Relaxed structures: RuCo3Cu2

One point defect at a time was put into RuCo3Cu2: Co vacancy (next to 4 Co, 4 Cu and 4 Ru); Cu vacancy (next to 6 Co and 6 Cu). The perfect cell has 36 atoms. Its lattice was held, and the atoms relaxed.

RuCo3Cu2 (Amm2), spin-polarized, relaxed in PBEsol:
{"group": "Amm2", "cell": {"a": 4.058, "b": 2.518, "c": 13.166}, "sites": [["Co", "2a", 0, 0, 0.223], ["Co", "2a", 0, 0, 0.5587], ["Co", "2b", 0.5, 0, 0.7755], ["Cu", "2a", 0, 0, 0.889], ["Cu", "2b", 0.5, 0, 0.4406], ["Ru", "2b", 0.5, 0, 0.1132]]}

RuCo3Cu2 (Amm2), spin-polarized, relaxed in r2SCAN (doubtful):
{"group": "Amm2", "cell": {"a": 4.138, "b": 2.522, "c": 13.361}, "sites": [["Co", "2a", 0, 0, 0.2237], ["Co", "2a", 0, 0, 0.5583], ["Co", "2b", 0.5, 0, 0.7762], ["Cu", "2a", 0, 0, 0.8904], ["Cu", "2b", 0.5, 0, 0.4397], ["Ru", "2b", 0.5, 0, 0.1117]]}

A neutral Co vacancy (next to 4 Co, 4 Cu and 4 Ru) in RuCo3Cu2 (Amm2), 36-atom cell, spin-polarized, relaxed in PBEsol:
{"group": "Imm2", "cell": {"a": 7.553, "b": 8.115, "c": 13.166}, "sites": [["Co", "2a", 0, 0, 0.5562], ["Co", "2a", 0, 0, 0.8907], ["Co", "2b", 0, 0.5, 0.5581], ["Co", "4c", 0.1651, 0, 0.3926], ["Co", "4c", 0.1663, 0.5, 0.057], ["Co", "4c", 0.1667, 0, 0.054], ["Co", "4c", 0.1675, 0.5, 0.393], ["Co", "4d", 0, 0.2507, 0.1088], ["Co", "8e", 0.1678, 0.2509, 0.6089], ["Cu", "2a", 0, 0, 0.2214], ["Cu", "2b", 0, 0.5, 0.2235], ["Cu", "4c", 0.1673, 0.5, 0.724], ["Cu", "4c", 0.1676, 0, 0.7221], ["Cu", "4d", 0, 0.2513, 0.7728], ["Cu", "8e", 0.1671, 0.2496, 0.2747], ["Ru", "4d", 0, 0.2516, 0.4473], ["Ru", "8e", 0.1623, 0.2546, 0.945]]}

A neutral Co vacancy (next to 4 Co, 4 Cu and 4 Ru) in RuCo3Cu2 (Amm2), 36-atom cell, spin-polarized, relaxed in r2SCAN (doubtful):
{"group": "Imm2", "cell": {"a": 7.565, "b": 8.276, "c": 13.361}, "sites": [["Co", "2a", 0, 0, 0.5589], ["Co", "2a", 0, 0, 0.8918], ["Co", "2b", 0, 0.5, 0.5593], ["Co", "4c", 0.1656, 0, 0.3924], ["Co", "4c", 0.1677, 0.5, 0.0581], ["Co", "4c", 0.1682, 0, 0.0533], ["Co", "4c", 0.1687, 0.5, 0.3952], ["Co", "4d", 0, 0.2487, 0.1087], ["Co", "8e", 0.1683, 0.2505, 0.6093], ["Cu", "2a", 0, 0, 0.2217], ["Cu", "2b", 0, 0.5, 0.2252], ["Cu", "4c", 0.167, 0, 0.7253], ["Cu", "4c", 0.1677, 0.5, 0.7245], ["Cu", "4d", 0, 0.2523, 0.7716], ["Cu", "8e", 0.1666, 0.2494, 0.2734], ["Ru", "4d", 0, 0.2518, 0.4461], ["Ru", "8e", 0.1626, 0.256, 0.9425]]}

A neutral Cu vacancy (next to 6 Co and 6 Cu) in RuCo3Cu2 (Amm2), 36-atom cell, spin-polarized, relaxed in PBEsol:
{"group": "Imm2", "cell": {"a": 7.553, "b": 8.115, "c": 13.166}, "sites": [["Co", "2a", 0, 0, 0.5571], ["Co", "2a", 0, 0, 0.8916], ["Co", "2b", 0, 0.5, 0.5571], ["Co", "2b", 0, 0.5, 0.8917], ["Co", "4c", 0.1644, 0.5, 0.0576], ["Co", "4c", 0.1665, 0, 0.3922], ["Co", "4c", 0.1667, 0.5, 0.3925], ["Co", "4c", 0.1668, 0, 0.0562], ["Co", "4d", 0, 0.2515, 0.1095], ["Co", "8e", 0.1675, 0.2493, 0.609], ["Cu", "2a", 0, 0, 0.2227], ["Cu", "4c", 0.1674, 0.5, 0.7229], ["Cu", "4c", 0.171, 0, 0.7223], ["Cu", "4d", 0, 0.2487, 0.7733], ["Cu", "8e", 0.1639, 0.2547, 0.273], ["Ru", "4d", 0, 0.2507, 0.4461], ["Ru", "8e", 0.1667, 0.2504, 0.9461]]}

A neutral Cu vacancy (next to 6 Co and 6 Cu) in RuCo3Cu2 (Amm2), 36-atom cell, spin-polarized, relaxed in r2SCAN (doubtful):
{"group": "Imm2", "cell": {"a": 7.565, "b": 8.276, "c": 13.361}, "sites": [["Co", "2a", 0, 0, 0.5578], ["Co", "2a", 0, 0, 0.8914], ["Co", "2b", 0, 0.5, 0.5585], ["Co", "2b", 0, 0.5, 0.8926], ["Co", "4c", 0.1641, 0.5, 0.0587], ["Co", "4c", 0.1654, 0.5, 0.3895], ["Co", "4c", 0.1664, 0, 0.0579], ["Co", "4c", 0.1667, 0, 0.392], ["Co", "4d", 0, 0.2528, 0.11], ["Co", "8e", 0.167, 0.2496, 0.6097], ["Cu", "2a", 0, 0, 0.2243], ["Cu", "4c", 0.1665, 0.5, 0.7245], ["Cu", "4c", 0.1701, 0, 0.7236], ["Cu", "4d", 0, 0.2488, 0.773], ["Cu", "8e", 0.1651, 0.2531, 0.272], ["Ru", "4d", 0, 0.2502, 0.4435], ["Ru", "8e", 0.1674, 0.2494, 0.9453]]}
